Computed properties of SrMgAg2Zn2 (P-3m1)

The starting structure is a calculated one from the Alexandria database (agm004753241).

Our DFT code relaxed the cell in r2SCAN, with our DFT code's soft PAW datasets, plane waves to 500 eV, Gaussian smearing of 0.1 eV. A copy was also relaxed with the hybrid HSE06 (our DFT code).

Computing times, on virtual CPUs of a shared Intel Xeon server
Method | k-points | One run
r2SCAN (our DFT code) | 9×9×5 | 75 s on 1 CPU
r2SCAN+rVV10 (our DFT code) | 9×9×5 | 65 s on 1 CPU
OFR2 (VASP) | 9×9×5 | not given
HSE03 (our DFT code) | 7×7×4 | 2.1 min on 4 CPUs
HSE06 (our DFT code) | 7×7×4 | 86 s on 4 CPUs
One run is the wall time to compute the 6-atom cell from scratch, at fixed geometry with those k-points, plus any analysis of its bands, orbitals and charges, which differs between methods.

The plasma energy is the unscreened one, from the bands' slopes on the Fermi surface, which was sampled on a fine grid of its own, and not on the k-mesh. It is not the plasmon's energy, which is shifted by transitions between bands. Among metals that have been measured, Drude fits to optical data mostly come within 10% of such values for simple and noble metals. They are up to about 40% lower for transition metals and their compounds, and lower still for strongly correlated ones. The mean over directions is a root mean square, and can be far from the value in any one direction: here the values in the basal plane and along c differ by a factor of up to 1.7. The resistivity is only the part that phonons cause in a perfect, ordered crystal, by the Boltzmann equation with harmonic phonons and no thermal expansion. In tests, half of 74 compounds measured 1.1 to 2 times r2SCAN's value, or 1.2 to 2.1 times PBEsol's, in part from their defects. A quarter measured more, carbides often several times as much, and a few about a third less than was computed. The mean over directions is the inverse of the mean conductivity, and is near a polycrystal's value. HSE06 tends to make a metal's bands too wide and its moments too large, so a GGA is often nearer to measurement.

The crystal is trigonal (P-3m1). Its primitive cell in POSCAR format:
SrMgAg2Zn2
1.0
4.5404 0 0
-2.2702 3.9321 0
0 0 7.2863
Mg Zn Sr Ag
1 2 1 2
Direct
0 0 0.5
0.3333 0.6667 0.6921
0.6667 0.3333 0.3079
0 0 0
0.3333 0.6667 0.3148
0.6667 0.3333 0.6852

At 0 K, r2SCAN finds no imaginary vibration in a supercell of 108 atoms.

Formation energy (eV/atom): r2SCAN gives −0.229, HSE06 gives −0.215
Volume per atom (Å³): r2SCAN gives 21.68, HSE06 gives 22.50
Resistivity from phonons at 300 K (mean over directions), in μΩ cm: r2SCAN gives 10.4
Drude plasma energy (mean over directions), in eV: r2SCAN gives 6.04

It has no band gap in r2SCAN. It has none in HSE03 or HSE06 either.